Relaxed structures: MgPd4As2

One point defect at a time was put into MgPd4As2: As-on-Mg antisite (12-fold site); As vacancy (site 2 of 4); As vacancy (site 4 of 4). The perfect cell has 28 atoms. Its lattice was held, and the atoms relaxed.

MgPd4As2 (P1), relaxed in r2SCAN:
28
Lattice="2.9921 -3.1869 6.1335 -3.0285 3.8506 6.2096 -4.3395 -7.1571 -0.045" pbc="T T T"
Mg -0.07 -0.083 0.032
Pd -2.606 -4.171 1.103
As -0.939 -2.488 1.87
Pd -4.062 -6.188 2.53
Mg -3.735 -3.554 3.349
Pd -1.104 -4.402 3.643
Pd -1.775 -1.524 4.028
As -3.387 -7.946 4.184
Pd -3.624 -5.506 5.313
As -0.914 -5.822 5.646
Pd -4.915 -2.779 5.627
Pd 0.265 -2.72 5.611
As -1.754 1.275 5.706
Mg -2.257 -3.33 6.181
Pd -2.18 -7.874 6.379
Pd -3.02 -0.777 6.44
Pd -0.454 -0.26 7.297
Pd -0.284 -4.546 7.736
Pd -5.464 -4.606 7.752
As -3.127 -5.735 8.019
As -4.366 -2.349 8.081
As 0.814 -2.289 8.065
Pd -1.91 -2.277 8.724
Mg -1.583 0.356 9.543
Pd -3.292 -7.649 9.792
Pd -3.963 -4.771 10.177
As -1.236 -4.036 10.378
Pd -1.472 -1.595 11.507

A neutral As-on-Mg antisite (12-fold site) in MgPd4As2 (P1), 28-atom cell, relaxed in r2SCAN:
28
Lattice="2.9921 -3.1869 6.1335 -3.0285 3.8506 6.2096 -4.3395 -7.1571 -0.045" pbc="T T T"
Pd -2.617 -4.12 1.142
As -0.977 -2.478 1.975
Pd -4.081 -6.243 2.406
Mg -3.793 -3.566 3.369
Pd -1.184 -4.376 3.681
Pd -1.721 -1.443 4.148
As -3.427 -7.936 4.154
Pd -3.604 -5.528 5.254
Pd 0.29 -2.792 5.614
Pd -4.951 -2.72 5.611
As -1.692 1.039 5.553
As -0.802 -5.737 5.684
Mg -2.262 -3.332 6.246
Pd -2.161 -7.874 6.321
Pd -3.057 -0.835 6.536
Pd -0.449 -0.321 7.262
Pd -5.409 -4.642 7.593
As -3.126 -5.765 7.917
Pd -0.316 -4.545 7.871
As -4.384 -2.366 8.141
As 0.748 -2.301 8.115
Pd -1.95 -2.241 8.828
Mg -1.626 0.374 9.478
Pd -3.33 -7.658 9.779
Pd -4.014 -4.852 10.116
As -1.229 -3.968 10.438
Pd -1.304 -1.493 11.589
As -4.367 -6.423 12.191

A neutral As-on-Mg antisite (12-fold site) in MgPd4As2 (P1), 28-atom cell, relaxed in PBEsol:
28
Lattice="3.0798 -3.1773 6.0161 -3.1101 3.7112 6.0208 -4.3703 -6.9277 0.0168" pbc="T T T"
Pd -2.634 -4.105 1.093
As -0.941 -2.375 1.858
Pd -4.261 -6.143 2.477
Mg -3.89 -3.547 3.258
Pd -1.245 -4.193 3.62
Pd -1.68 -1.316 4.03
As -3.368 -7.753 4.134
As -4.232 -0.805 4.227
Pd -3.607 -5.39 5.211
As -1.688 0.997 5.333
As -0.712 -5.783 5.42
Pd 0.327 -2.775 5.514
Pd -4.986 -2.749 5.523
Mg -2.217 -3.232 6.072
Pd -2.161 -7.69 6.344
Pd -3.102 -0.782 6.462
Pd -0.453 -0.396 7.047
Pd -5.564 -4.595 7.546
Pd -0.294 -4.595 7.646
As -3.1 -5.563 7.747
As -4.441 -2.396 8.012
As 0.717 -2.356 8.005
Pd -2.021 -2.332 8.662
Mg -1.697 0.241 9.229
Pd -3.441 -7.357 9.609
Pd -3.855 -4.488 9.931
Pd -1.312 -1.525 11.351
As -4.357 -6.292 11.966

A neutral As vacancy (site 2 of 4) in MgPd4As2 (P1), 28-atom cell, relaxed in r2SCAN:
27
Lattice="2.9921 -3.1869 6.1335 -3.0285 3.8506 6.2096 -4.3395 -7.1571 -0.045" pbc="T T T"
Pd -2.401 -4.305 1.194
As -0.873 -2.428 1.564
Pd -3.76 -6.654 2.42
Mg -3.804 -4.019 3.566
Pd -1.446 -1.367 3.681
Pd -1.148 -4.411 3.854
As -4.119 -1.29 4.014
As -0.827 0.765 4.902
As -0.948 -6.26 5.576
Pd 0.185 -2.615 5.648
Pd -4.886 -2.784 5.823
Pd -2.996 -0.161 5.798
Mg -1.535 -9.882 5.968
Pd -3.133 -5.196 5.955
Mg -2.27 -2.739 6.3
Pd -1.664 2.107 6.969
Pd -0.63 -0.511 7.141
Pd -2.193 -7.474 7.477
Pd -0.574 -4.843 7.685
As 0.76 -2.402 8.075
As -3.858 -5.768 8.263
As -4.338 -2.487 8.345
Pd -1.717 -2.36 8.975
Mg -1.849 0.545 9.455
Pd 0.717 -0.465 10.128
Pd -3.675 -4.283 10.169
Pd -1.759 -1.243 11.604

A neutral As vacancy (site 2 of 4) in MgPd4As2 (P1), 28-atom cell, relaxed in PBEsol:
27
Lattice="3.0798 -3.1773 6.0161 -3.1101 3.7112 6.0208 -4.3703 -6.9277 0.0168" pbc="T T T"
Pd -2.527 -4.22 1.039
As -0.842 -2.409 1.718
Pd -4.031 -6.388 2.741
Mg -3.842 -3.627 3.234
Pd -1.13 -4.187 3.604
Pd -1.55 -1.421 3.846
As -1.223 0.73 4.971
Pd -3.356 -5.297 5.33
As -0.868 -5.846 5.432
Pd -4.854 -2.743 5.56
Pd 0.349 -2.67 5.579
Mg -1.358 -9.83 6.015
Mg -2.163 -3.062 6.049
Pd -3.049 -0.509 6.151
Pd -2.15 -7.406 6.896
Pd -5.972 -4.834 7.097
Pd -0.532 -0.557 7.154
Pd -0.251 -4.617 7.591
As -3.525 -5.52 7.929
As 0.921 -2.377 7.985
As -4.769 -2.639 8.108
Pd -2.3 -2.301 8.603
Mg -1.675 0.486 9.305
Pd -3.472 -7.367 9.799
As -1.182 -4.036 10.031
Pd -3.783 -4.289 10.12
Pd -1.549 -1.495 11.259

A neutral As vacancy (site 4 of 4) in MgPd4As2 (P1), 28-atom cell, relaxed in r2SCAN:
27
Lattice="2.9921 -3.1869 6.1335 -3.0285 3.8506 6.2096 -4.3395 -7.1571 -0.045" pbc="T T T"
Pd -2.568 -4.242 1.13
Pd -4.181 -6.211 2.504
Mg -3.74 -3.592 3.333
Pd -1.227 -4.495 3.79
Pd -1.62 -1.571 3.911
As -4.085 -0.928 4.205
As 0.883 -0.833 4.154
Pd -3.829 -5.551 5.306
As -0.751 -5.931 5.684
Pd -4.905 -2.791 5.651
Pd 0.233 -2.721 5.657
As -1.936 1.387 5.908
Mg 2.885 -3.184 6.118
Mg -2.278 -3.472 6.18
Pd -2.219 -7.822 6.318
Pd -2.964 -0.842 6.391
Pd -0.475 -0.23 7.362
Pd -0.172 -4.626 7.697
Pd -5.41 -4.515 7.844
As -3.147 -5.739 8.056
As -4.252 -2.286 8.113
As 0.768 -2.303 8.085
Pd -1.822 -2.358 8.683
Mg -1.849 0.367 9.445
Pd -3.357 -7.587 9.851
Pd -3.723 -4.445 10.147
Pd -1.429 -1.561 11.424

A neutral As vacancy (site 4 of 4) in MgPd4As2 (P1), 28-atom cell, relaxed in PBEsol:
27
Lattice="3.0798 -3.1773 6.0161 -3.1101 3.7112 6.0208 -4.3703 -6.9277 0.0168" pbc="T T T"
Pd -2.669 -4.255 1.013
Pd -4.334 -6.071 2.515
Mg -3.836 -3.522 3.211
Pd -1.299 -4.213 3.663
Pd -1.598 -1.316 3.913
As -3.462 -7.76 4.092
As -4.132 -0.899 4.179
Pd -3.849 -5.416 5.248
As -0.656 -5.809 5.416
Pd -4.936 -2.814 5.548
Pd 0.295 -2.734 5.53
As -1.939 1.292 5.72
Mg -1.345 -10.015 5.984
Mg -2.243 -3.335 6.025
Pd -2.228 -7.551 6.282
Pd -3.07 -0.811 6.395
Pd -0.484 -0.378 7.114
Pd -0.077 -4.68 7.53
As -3.144 -5.591 7.821
Pd -5.486 -4.459 7.761
As 0.751 -2.406 7.972
As -4.314 -2.284 8.007
Pd -1.856 -2.434 8.525
Mg -1.861 0.21 9.191
Pd -3.385 -7.419 9.64
Pd -3.67 -4.365 9.996
Pd -1.37 -1.625 11.231
